Computed properties of MgCdY6Zn4 (P4/mmm)

This crystal was modelled from MgY3Ga2 (P4/mmm) by replacing Ga by Al, then making a 1 + 1 superlattice of Mg and Cd (001) planes, then replacing Al by Zn.

PBEsol: plane-wave DFT (our DFT code), gave the structure
HSE06: hybrid DFT (our DFT code), relaxed for itself
MACE-MPA-0: machine-learned potential, relaxed for itself
MS-PBEl: meta-GGA DFT (VASP), at the PBEsol geometry

Computing times, on virtual CPUs of a shared AMD EPYC server
Method | k-points | One run
PBEsol (our DFT code) | 9×9×2 | 67 s on 1 CPU
MS-PBEl (VASP) | 9×9×2 | not given
r2SCAN (our DFT code) | 9×9×2 | 89 s on 1 CPU
HSE06 (our DFT code) | 9×9×2 | 2.7 min on 8 CPUs
HSE12 (our DFT code) | 9×9×2 | 3.8 min on 12 CPUs
MACE-MPA-0 | n/a | under 1 s on 1 CPU
One run is the wall time to compute the 12-atom cell from scratch, at fixed geometry with those k-points, plus any analysis of its bands, orbitals and charges, which differs between methods.

HSE06 tends to make a metal's bands too wide and its moments too large, so a GGA is often nearer to measurement. MS-PBEl is a meta-GGA “made simple”, meant for molecules on metals. The density of states is a broadened average over interpolated bands, and can be 20% or more from the value at the Fermi level itself.

The crystal is tetragonal (P4/mmm). Its primitive cell in POSCAR format:
MgCdY6Zn4
1.0
3.545 0 0
0 3.545 0
0 0 22.1059
Cd Mg Zn Y
1 1 4 6
Direct
0.5 0.5 0.25
0.5 0.5 0.75
0.5 0.5 0.082
0.5 0.5 0.5762
0.5 0.5 0.418
0.5 0.5 0.9238
0 0 0.0037
0 0 0.4963
0 0 0.16
0 0 0.6521
0 0 0.34
0 0 0.8479

At 0 K, PBEsol finds no imaginary vibration at the zone centre.

Property | PBEsol | HSE06 | MACE-MPA-0 | MS-PBEl
Formation energy (eV/atom) | −0.319 | −0.359 | −0.323 | n/a
Volume per atom (Å³) | 23.15 | 24.42 | 24.25 | n/a
Bulk modulus (GPa) | 60 | n/a | 52 | n/a
Density of states within 0.4 eV of E_F (states/eV per atom) | 0.89 | 0.66 | n/a | 0.81
Shear modulus (GPa) | 32 | n/a | 28 | n/a
Debye temperature from elasticity (K) | 278 | n/a | 262 | n/a
Highest phonon at Γ (cm⁻¹) | 217 | n/a | 200 | n/a

It has no band gap in PBEsol, and the states at the Fermi level are mainly Y d. It has none in HSE06 or HSE12 either.